Relaxed structures from a DFT study of Sb on C's site in C (Fd-3m)

They can include metastable forms and reference structures, such as a clean host or a free molecule. Learned potentials proposed many of the starting structures, and made any amorphous part.

A periodic cell (C127Sb, charge +1), relaxed in r2SCAN:
128
Lattice="7.1195 -7.1195 0 7.1195 0 7.1195 0 -7.1195 7.1195" pbc="T T T"
C 4.865 -3.974 1.331
C 3.148 -2.257 1.332
C 6.486 -5.599 1.52
C 1.525 -0.637 1.525
C 3.992 -4.892 2.226
C 2.228 -3.128 2.227
C 7.583 -8.511 2.279
C 5.729 -6.657 2.278
C 6.677 -7.565 3.129
C 4.865 -5.787 3.144
C 8.454 -5.787 3.129
C 3.116 -4.006 3.111
C 6.678 -3.974 3.144
C 1.336 -2.257 3.144
C 4.898 -2.224 3.111
C 3.148 -0.445 3.144
C 7.566 -10.235 4.002
C 5.782 -8.457 4.007
C 9.348 -8.459 4.015
C 4.004 -6.673 4.002
C 7.564 -6.675 4.014
C 2.228 -4.891 3.99
C 5.781 -4.892 4.015
C 4.005 -3.115 4.002
C 6.677 -9.343 4.894
C 4.897 -7.564 4.894
C 8.457 -7.566 4.899
C 3.148 -5.785 4.861
C 6.675 -5.784 4.899
C 10.234 -5.786 4.894
C 1.335 -3.973 4.861
C 4.898 -4.006 4.894
C 8.455 -4.006 4.894
C 6.678 -2.256 4.861
C 3.116 -2.224 4.894
C 4.865 -0.443 4.861
C 7.583 -11.959 5.726
C 2.28 -6.654 5.725
C 5.782 -10.23 5.78
C 9.347 -10.222 5.778
C 4.008 -8.456 5.781
C 7.563 -8.453 5.784
C 11.112 -8.458 5.779
C 5.786 -6.676 5.784
C 9.342 -6.674 5.785
C 4.017 -4.891 5.779
C 7.565 -4.897 5.785
C 5.781 -3.127 5.779
C 1.525 -5.594 6.48
C 6.486 -0.631 6.486
C 6.676 -11.108 6.672
C 4.897 -9.343 6.673
C 8.456 -9.338 6.671
C 3.132 -7.563 6.674
C 6.677 -7.564 6.673
C 10.229 -7.565 6.671
C 4.902 -5.784 6.672
C 8.455 -5.786 6.673
C 11.999 -5.785 6.673
C 3.148 -3.974 6.673
C 6.675 -4.011 6.672
C 10.234 -4.006 6.673
C 4.865 -2.256 6.674
C 8.454 -2.241 6.674
C 9.4 -11.958 7.541
C 12.848 -8.51 7.544
Sb 7.57 -13.794 7.563
C 5.728 -11.959 7.58
C 4.004 -10.235 7.564
C 7.564 -10.224 7.562
C 11.124 -10.234 7.56
C 2.281 -8.512 7.584
C 5.786 -8.453 7.561
C 9.342 -8.453 7.563
C 4.016 -6.675 7.562
C 7.564 -6.675 7.562
C 11.113 -6.675 7.562
C 5.786 -4.897 7.563
C 9.342 -4.897 7.561
C 7.564 -3.126 7.563
C 8.454 -11.108 8.45
C 6.675 -9.338 8.453
C 10.234 -9.343 8.451
C 4.902 -7.566 8.453
C 8.455 -7.564 8.451
C 11.999 -7.564 8.451
C 3.132 -5.786 8.451
C 6.676 -5.786 8.451
C 10.229 -5.784 8.453
C 4.897 -4.006 8.451
C 8.456 -4.011 8.453
C 6.676 -2.241 8.452
C 11.128 -12.013 9.343
C 5.781 -10.223 9.345
C 9.345 -10.23 9.343
C 12.902 -10.239 9.344
C 4.017 -8.458 9.346
C 7.565 -8.453 9.34
C 11.118 -8.456 9.344
C 5.786 -6.674 9.34
C 9.341 -6.676 9.34
C 7.563 -4.897 9.34
C 9.4 -13.816 9.399
C 7.544 -11.959 9.398
C 10.235 -11.125 10.232
C 8.455 -9.343 10.23
C 12.015 -9.345 10.232
C 6.675 -7.565 10.225
C 10.234 -7.564 10.231
C 4.897 -5.786 10.23
C 8.456 -5.784 10.226
C 6.677 -4.006 10.231
C 11.124 -13.796 11.123
C 9.345 -12.013 11.127
C 12.902 -12.013 11.117
C 7.562 -10.235 11.122
C 11.123 -10.234 11.122
C 5.781 -8.458 11.11
C 9.345 -8.456 11.117
C 7.564 -6.674 11.111
C 12.015 -11.124 12.012
C 10.235 -9.344 12.012
C 8.454 -7.563 11.995
C 6.676 -5.785 11.995
C 12.848 -13.812 12.846
C 7.544 -8.51 12.845
C 11.118 -12.013 12.9
C 9.345 -10.239 12.901

A periodic cell (C127Sb, charge -1, atomic moments summing to 0.9 μB), relaxed in r2SCAN:
128
Lattice="7.1195 -7.1195 0 7.1195 0 7.1195 0 -7.1195 7.1195" pbc="T T T"
C 4.863 -3.96 1.341
C 3.142 -2.252 1.329
C 1.517 -0.621 1.501
C 6.476 -5.546 1.567
C 3.993 -4.885 2.234
C 2.227 -3.126 2.228
C 7.58 -8.499 2.267
C 5.727 -6.631 2.291
C 6.678 -7.552 3.121
C 8.451 -5.782 3.125
C 3.113 -4.005 3.113
C 1.336 -2.256 3.139
C 4.898 -2.224 3.109
C 3.142 -0.444 3.136
C 4.861 -5.772 3.156
C 6.677 -3.964 3.151
C 7.567 -10.235 4.002
C 5.784 -8.453 4.004
C 9.346 -8.46 4.011
C 4.003 -6.667 4.008
C 7.565 -6.672 4.011
C 2.226 -4.89 3.994
C 5.775 -4.884 4.02
C 4.003 -3.115 4.003
C 4.86 -0.458 4.849
C 6.676 -9.342 4.894
C 4.897 -7.562 4.893
C 8.457 -7.564 4.896
C 3.142 -5.786 4.87
C 6.675 -5.781 4.898
C 10.242 -5.786 4.894
C 1.335 -3.974 4.866
C 4.898 -4.006 4.896
C 8.458 -4.008 4.893
C 6.677 -2.266 4.854
C 3.113 -2.226 4.893
C 7.58 -11.97 5.738
C 2.273 -6.652 5.737
C 5.786 -10.228 5.782
C 9.346 -10.224 5.777
C 4.01 -8.454 5.78
C 7.567 -8.451 5.782
C 11.112 -8.465 5.771
C 5.787 -6.673 5.783
C 9.349 -6.675 5.782
C 4.013 -4.891 5.779
C 7.566 -4.898 5.782
C 5.775 -3.135 5.772
C 6.476 -0.684 6.438
C 1.517 -5.609 6.504
C 6.677 -11.108 6.681
C 4.898 -9.342 6.673
C 8.458 -9.337 6.672
C 3.128 -7.562 6.674
C 6.679 -7.562 6.673
C 10.241 -7.565 6.671
C 4.902 -5.784 6.672
C 8.461 -5.786 6.672
C 12.025 -5.796 6.682
C 3.142 -3.979 6.677
C 6.675 -4.014 6.668
C 10.241 -4.009 6.673
C 4.863 -2.27 6.664
C 8.454 -2.246 6.668
C 9.392 -11.966 7.544
C 12.847 -8.522 7.524
Sb 7.473 -13.794 7.561
C 5.728 -11.947 7.6
C 4.004 -10.229 7.567
C 7.565 -10.221 7.565
C 11.123 -10.24 7.557
C 2.273 -8.503 7.58
C 5.788 -8.452 7.563
C 9.35 -8.451 7.562
C 4.013 -6.675 7.562
C 7.568 -6.675 7.562
C 11.127 -6.675 7.562
C 5.788 -4.897 7.561
C 9.35 -4.899 7.562
C 7.565 -3.128 7.56
C 12.025 -7.554 8.442
C 6.677 -2.242 8.443
C 8.454 -11.104 8.456
C 6.675 -9.335 8.456
C 10.241 -9.34 8.451
C 4.902 -7.566 8.453
C 8.461 -7.563 8.452
C 3.128 -5.788 8.45
C 6.679 -5.787 8.451
C 10.241 -5.784 8.454
C 4.898 -4.008 8.451
C 8.458 -4.012 8.452
C 11.129 -12.015 9.345
C 9.348 -10.227 9.344
C 12.905 -10.241 9.342
C 4.014 -8.459 9.345
C 7.566 -8.451 9.342
C 11.13 -8.449 9.341
C 5.787 -6.677 9.341
C 9.349 -6.674 9.342
C 7.567 -4.899 9.342
C 9.393 -13.818 9.388
C 7.539 -11.943 9.412
C 5.775 -10.215 9.353
C 10.238 -11.125 10.231
C 8.458 -9.341 10.231
C 12.021 -9.341 10.23
C 6.675 -7.568 10.226
C 10.242 -7.563 10.23
C 4.897 -5.788 10.231
C 8.457 -5.786 10.228
C 6.676 -4.007 10.231
C 11.122 -13.802 11.116
C 9.348 -12.014 11.126
C 12.903 -12.017 11.12
C 7.562 -10.234 11.122
C 11.128 -10.235 11.122
C 5.775 -8.466 11.105
C 9.348 -8.455 11.118
C 7.564 -6.678 11.114
C 12.021 -11.128 12.013
C 10.238 -9.344 12.012
C 8.451 -7.567 11.999
C 6.678 -5.797 12.003
C 12.846 -13.838 12.833
C 7.539 -8.526 12.832
C 11.13 -12.02 12.903
C 9.348 -10.242 12.9

A periodic cell (C127Sb, atomic moments summing to 0.5 μB), relaxed in r2SCAN:
128
Lattice="7.1195 -7.1195 0 7.1195 0 7.1195 0 -7.1195 7.1195" pbc="T T T"
C 4.863 -3.972 1.329
C 3.15 -2.259 1.33
C 6.481 -5.593 1.517
C 1.531 -0.642 1.52
C 3.991 -4.892 2.226
C 2.229 -3.129 2.228
C 7.587 -8.511 2.276
C 5.727 -6.652 2.277
C 6.679 -7.561 3.119
C 4.861 -5.784 3.142
C 8.45 -5.788 3.12
C 3.115 -4.005 3.111
C 6.675 -3.971 3.142
C 1.339 -2.261 3.143
C 4.898 -2.226 3.11
C 3.15 -0.447 3.142
C 7.568 -10.234 4.002
C 5.783 -8.456 4.003
C 9.348 -8.46 4.014
C 4.004 -6.671 4.003
C 7.563 -6.675 4.008
C 2.229 -4.89 3.991
C 5.779 -4.89 4.013
C 4.004 -3.115 4.003
C 6.676 -9.343 4.892
C 4.897 -7.563 4.892
C 8.455 -7.565 4.895
C 3.15 -5.784 4.863
C 6.675 -5.785 4.895
C 10.233 -5.786 4.892
C 1.339 -3.97 4.862
C 4.898 -4.004 4.895
C 8.454 -4.008 4.892
C 6.675 -2.259 4.863
C 3.115 -2.225 4.894
C 4.861 -0.446 4.863
C 7.587 -11.958 5.728
C 2.283 -6.649 5.728
C 5.784 -10.228 5.778
C 9.349 -10.221 5.777
C 4.01 -8.455 5.778
C 7.564 -8.451 5.781
C 11.111 -8.458 5.779
C 5.787 -6.675 5.781
C 9.341 -6.675 5.781
C 4.018 -4.889 5.778
C 7.564 -4.897 5.782
C 5.779 -3.13 5.778
C 1.531 -5.588 6.485
C 6.481 -0.637 6.489
C 6.678 -11.107 6.672
C 4.898 -9.342 6.671
C 8.456 -9.337 6.671
C 3.134 -7.562 6.674
C 6.677 -7.563 6.672
C 10.229 -7.565 6.671
C 4.904 -5.784 6.671
C 8.455 -5.786 6.672
C 11.997 -5.786 6.673
C 3.15 -3.972 6.675
C 6.675 -4.012 6.672
C 10.233 -4.008 6.672
C 4.863 -2.258 6.676
C 8.453 -2.243 6.674
C 9.402 -11.957 7.543
C 12.847 -8.51 7.546
Sb 7.57 -13.794 7.562
C 5.728 -11.959 7.579
C 4.005 -10.235 7.563
C 7.564 -10.222 7.561
C 11.125 -10.234 7.561
C 2.282 -8.512 7.582
C 5.787 -8.453 7.561
C 9.342 -8.452 7.563
C 4.017 -6.675 7.562
C 7.564 -6.675 7.562
C 11.111 -6.675 7.562
C 5.787 -4.897 7.563
C 9.342 -4.898 7.561
C 7.564 -3.128 7.563
C 8.453 -11.106 8.451
C 6.675 -9.337 8.452
C 10.233 -9.342 8.453
C 4.904 -7.566 8.453
C 8.455 -7.564 8.452
C 11.997 -7.563 8.451
C 3.134 -5.788 8.451
C 6.677 -5.787 8.453
C 10.228 -5.784 8.453
C 4.898 -4.007 8.453
C 8.456 -4.013 8.454
C 6.678 -2.242 8.453
C 11.13 -12.014 9.346
C 5.779 -10.22 9.346
C 9.343 -10.229 9.344
C 12.904 -10.241 9.346
C 4.019 -8.461 9.346
C 7.564 -8.452 9.343
C 11.117 -8.454 9.346
C 5.787 -6.675 9.343
C 9.341 -6.675 9.343
C 7.564 -4.898 9.343
C 9.402 -13.82 9.397
C 7.54 -11.957 9.398
C 10.235 -11.126 10.231
C 8.454 -9.342 10.232
C 12.015 -9.344 10.232
C 6.675 -7.565 10.229
C 10.233 -7.564 10.232
C 4.897 -5.786 10.232
C 8.455 -5.785 10.229
C 6.676 -4.007 10.232
C 11.124 -13.798 11.122
C 9.344 -12.013 11.123
C 12.902 -12.013 11.121
C 7.56 -10.234 11.122
C 11.123 -10.235 11.122
C 5.779 -8.46 11.111
C 9.344 -8.456 11.121
C 7.563 -6.675 11.117
C 12.015 -11.125 12.011
C 10.234 -9.343 12.013
C 8.449 -7.562 12.004
C 6.679 -5.789 12.005
C 12.847 -13.817 12.847
C 7.54 -8.512 12.846
C 11.117 -12.015 12.898
C 9.343 -10.24 12.899

A periodic cell (C279Sb, charge +1), relaxed in r2SCAN:
280
Lattice="0 -7.1195 10.6792 -7.1195 -10.6792 0 10.6792 0 -7.1195" pbc="T T T"
Sb 4.003 -10.234 -6.674
C 9.281 -1.399 -6.696
C 4.893 -7.542 -5.785
C 6.677 -5.778 -5.785
C 8.451 -4.011 -5.784
C 8.433 -0.446 -5.786
C 2.921 -9.151 -5.592
C 5.786 -6.666 -4.891
C 7.564 -4.894 -4.891
C 5.781 -3.116 -4.893
C 9.342 -3.122 -4.891
C 7.557 -1.339 -4.892
C 2.161 -10.213 -4.831
C 3.983 -8.389 -4.831
C 3.114 -11.123 -3.983
C 1.289 -9.34 -3.959
C 4.893 -9.342 -3.984
C 6.673 -7.563 -4.004
C 3.11 -7.517 -3.96
C 4.893 -5.775 -4
C 6.674 -4.003 -4.004
C 4.894 -2.226 -4.004
C 8.454 -2.225 -4.004
C 6.668 -0.445 -4.001
C 2.221 -12.017 -3.107
C 0.422 -10.232 -3.09
C 4.004 -10.232 -3.101
C 2.214 -8.444 -3.092
C 5.785 -8.45 -3.108
C 0.443 -6.671 -3.112
C 7.563 -6.674 -3.115
C 4.001 -6.65 -3.091
C 2.225 -4.89 -3.111
C 5.785 -4.891 -3.113
C 4.005 -3.114 -3.113
C 7.565 -3.115 -3.115
C 5.785 -1.338 -3.114
C 3.114 -12.908 -2.219
C -2.218 -11.124 -2.227
C 1.329 -11.124 -2.216
C 4.896 -11.123 -2.218
C -0.455 -9.342 -2.212
C 3.109 -9.34 -2.215
C 1.329 -7.557 -2.213
C 4.89 -7.557 -2.22
C -0.443 -5.783 -2.224
C 3.114 -5.772 -2.212
C 6.672 -5.784 -2.227
C 1.336 -4.009 -2.227
C 4.895 -4.003 -2.223
C 8.453 -4.005 -2.227
C 3.116 -2.225 -2.224
C 6.676 -2.226 -2.224
C 2.222 -13.795 -1.335
C 0.444 -12.016 -1.331
C 4.004 -12.009 -1.337
C -1.336 -10.233 -1.329
C 2.221 -10.232 -1.33
C 5.784 -10.232 -1.333
C 0.441 -8.451 -1.327
C 4.001 -8.451 -1.331
C 7.561 -8.454 -1.339
C -3.093 -8.444 -1.342
C -1.329 -6.669 -1.334
C 2.224 -6.67 -1.327
C 5.779 -6.674 -1.338
C 0.448 -4.897 -1.334
C 4.006 -4.891 -1.329
C 7.563 -4.894 -1.339
C 2.23 -3.121 -1.335
C 5.789 -3.116 -1.335
C 4.014 -1.338 -1.336
C 3.115 -14.681 -0.452
C 4.895 -12.892 -0.457
C 6.661 -7.565 -0.458
C 8.449 -5.786 -0.454
C 1.334 -12.905 -0.444
C -3.982 -11.124 -0.443
C -0.444 -11.124 -0.442
C 3.112 -11.122 -0.444
C -2.217 -9.34 -0.443
C 1.333 -9.342 -0.441
C 4.89 -9.343 -0.445
C -0.444 -7.56 -0.441
C 3.113 -7.562 -0.441
C -3.96 -7.518 -0.448
C -2.213 -5.773 -0.445
C 1.336 -5.784 -0.441
C 4.894 -5.785 -0.444
C -0.444 -4.011 -0.446
C 3.122 -4.009 -0.44
C 6.676 -4.007 -0.445
C 1.337 -2.245 -0.443
C 4.904 -2.23 -0.443
C 0.446 -13.795 0.445
C 4.006 -13.77 0.421
C -1.329 -12.016 0.446
C 2.222 -12.011 0.444
C 5.784 -12.008 0.44
C -3.1 -10.233 0.448
C 0.445 -10.232 0.447
C 4.001 -10.233 0.444
C -1.33 -8.451 0.448
C 2.223 -8.453 0.447
C 5.777 -8.456 0.44
C -4.831 -8.39 0.425
C -3.091 -6.65 0.444
C 0.447 -6.673 0.449
C 4.004 -6.676 0.446
C 7.542 -6.679 0.42
C -1.329 -4.893 0.446
C 2.228 -4.899 0.449
C 5.788 -4.901 0.444
C 9.341 -4.893 0.436
C 0.448 -3.128 0.447
C 4.03 -3.138 0.449
C 2.29 -1.398 0.468
C 1.335 -14.685 1.333
C -3.957 -12.949 1.34
C -0.442 -12.906 1.335
C 3.113 -12.896 1.329
C -2.214 -11.126 1.34
C 1.333 -11.121 1.334
C 4.89 -11.123 1.331
C -3.984 -9.343 1.337
C -0.442 -9.342 1.337
C 3.112 -9.344 1.334
C 6.663 -9.35 1.328
C -2.217 -7.558 1.337
C 1.336 -7.564 1.337
C 4.891 -7.566 1.333
C 8.409 -7.57 1.287
C -0.443 -5.785 1.338
C 3.117 -5.788 1.337
C 6.67 -5.789 1.328
C 10.235 -5.786 1.312
C 1.34 -4.015 1.341
C 4.907 -4.018 1.336
C -0.444 -2.246 1.336
C -5.591 -11.317 1.529
C 4.025 -15.511 2.16
C -1.33 -13.798 2.225
C 2.221 -13.786 2.22
C -3.092 -12.023 2.235
C 0.445 -12.011 2.223
C 4.002 -12.01 2.221
C -1.329 -10.232 2.227
C 2.224 -10.233 2.224
C 5.777 -10.238 2.221
C 0.447 -8.453 2.226
C 4.003 -8.456 2.223
C 7.542 -8.465 2.214
C -3.107 -8.45 2.229
C -1.331 -6.673 2.228
C 2.227 -6.677 2.227
C 5.781 -6.678 2.222
C 9.281 -6.697 2.16
C 0.447 -4.9 2.229
C 4.01 -4.902 2.226
C 7.558 -4.895 2.22
C 2.236 -3.137 2.236
C -6.653 -12.078 2.289
C -4.832 -10.254 2.289
C 1.315 -16.466 3.113
C -0.449 -14.682 3.113
C 3.113 -14.663 3.114
C -2.215 -12.908 3.12
C 1.33 -12.896 3.114
C 4.893 -12.896 3.111
C -0.443 -11.122 3.116
C 3.112 -11.122 3.112
C 6.661 -11.134 3.112
C 8.409 -9.39 3.111
C -2.217 -9.343 3.12
C 1.336 -9.344 3.114
C 4.891 -9.347 3.112
C -0.442 -7.564 3.116
C 3.115 -7.567 3.114
C 6.664 -7.57 3.11
C -2.226 -5.786 3.116
C 1.337 -5.788 3.117
C 4.895 -5.789 3.114
C -0.444 -4.013 3.121
C 3.122 -4.016 3.121
C -5.78 -12.95 3.161
C -3.959 -11.126 3.16
C -1.337 -15.575 4.002
C 2.161 -15.511 4.024
C -3.11 -13.797 4.007
C 0.422 -13.772 4.004
C 4.002 -13.78 4.003
C -4.885 -12.022 4.025
C -1.334 -12.01 4.008
C 2.223 -12.009 4.003
C 5.779 -12.015 4.004
C 7.54 -10.258 4.003
C -3.092 -10.234 4.028
C 0.447 -10.233 4.003
C 4.003 -10.235 4.003
C -1.331 -8.453 4.005
C 2.226 -8.456 4.003
C 5.78 -8.459 4.003
C 0.447 -6.677 4.005
C 4.006 -6.678 4.003
C 7.551 -6.676 4.002
C -1.336 -4.898 4.006
C 2.229 -4.903 4.009
C 0.447 -3.139 4.028
C -0.451 -16.462 4.894
C -2.223 -14.684 4.893
C 1.29 -14.638 4.896
C -3.998 -12.908 4.902
C -0.454 -12.894 4.894
C 3.11 -12.893 4.897
C -2.215 -11.123 4.904
C 1.334 -11.123 4.893
C 4.892 -11.123 4.894
C -4.003 -9.343 4.899
C -0.443 -9.345 4.893
C 3.115 -9.346 4.892
C 6.666 -9.35 4.894
C -2.226 -7.565 4.892
C 1.337 -7.567 4.892
C 4.894 -7.567 4.892
C -0.445 -5.787 4.893
C 3.119 -5.789 4.893
C 1.337 -4.018 4.905
C -3.109 -15.575 5.779
C 0.425 -15.564 5.792
C -4.891 -13.795 5.784
C -1.339 -13.791 5.784
C 2.215 -13.772 5.793
C -3.111 -12.014 5.789
C 0.442 -12.014 5.781
C 4.004 -12.009 5.786
C -1.331 -10.238 5.784
C 2.226 -10.235 5.781
C 0.447 -8.457 5.779
C 4.006 -8.458 5.781
C -1.336 -6.676 5.779
C 2.229 -6.678 5.78
C 5.787 -6.675 5.779
C 0.447 -4.901 5.785
C -2.213 -16.463 6.663
C -3.998 -14.681 6.666
C -0.452 -14.677 6.678
C -2.225 -12.904 6.674
C 1.33 -12.894 6.679
C -4.005 -11.122 6.673
C -0.444 -11.133 6.665
C 3.114 -11.121 6.676
C -2.229 -9.349 6.665
C 1.336 -9.349 6.667
C -0.447 -7.569 6.664
C 3.121 -7.566 6.667
C 1.339 -5.786 6.667
C -3.09 -17.353 7.541
C -4.884 -15.567 7.543
C 0.445 -10.258 7.542
C -1.343 -8.465 7.542
C 0.447 -6.677 7.55
C -1.334 -15.571 7.565
C -3.112 -13.792 7.562
C -1.334 -12.018 7.561
C -3.117 -10.236 7.56
C 2.23 -8.458 7.557
C -3.958 -16.461 8.409
C -5.782 -14.639 8.408
C -4.002 -12.895 8.447
C -2.229 -11.131 8.448
C -0.447 -9.389 8.409
C 1.336 -7.566 8.434
C -2.216 -14.677 8.451
C -4.83 -17.334 9.281
C -4.887 -13.773 9.334
C -3.115 -12.014 9.341
C -1.342 -10.255 9.335
C 0.426 -8.519 9.282
C -5.591 -16.27 10.041
C -0.638 -7.758 10.041
